Relaxed structures: BaMgTe2O7

In BaMgTe2O7, one Te atom in 12 (4-fold site) was replaced by Sb or Bi. All runs used one cell of 66 atoms, in which the atoms and the lattice relaxed.

BaMgTe2O7 (Ama2), relaxed in HISS:
{"group": "Ama2", "cell": {"a": 5.529, "b": 15.311, "c": 7.265}, "sites": [["Ba", "4b", 0.25, 0.289, 0.5008], ["Mg", "4b", 0.25, 0.3839, 0.0151], ["O", "4a", 0, 0, 0.8691], ["O", "4b", 0.25, 0.0157, 0.5366], ["O", "4b", 0.25, 0.1323, 0.0026], ["O", "8c", 0.0042, 0.3575, 0.8118], ["O", "8c", 0.0074, 0.154, 0.6928], ["Te", "4b", 0.25, 0.0734, 0.2439], ["Te", "4b", 0.25, 0.0769, 0.7621]]}
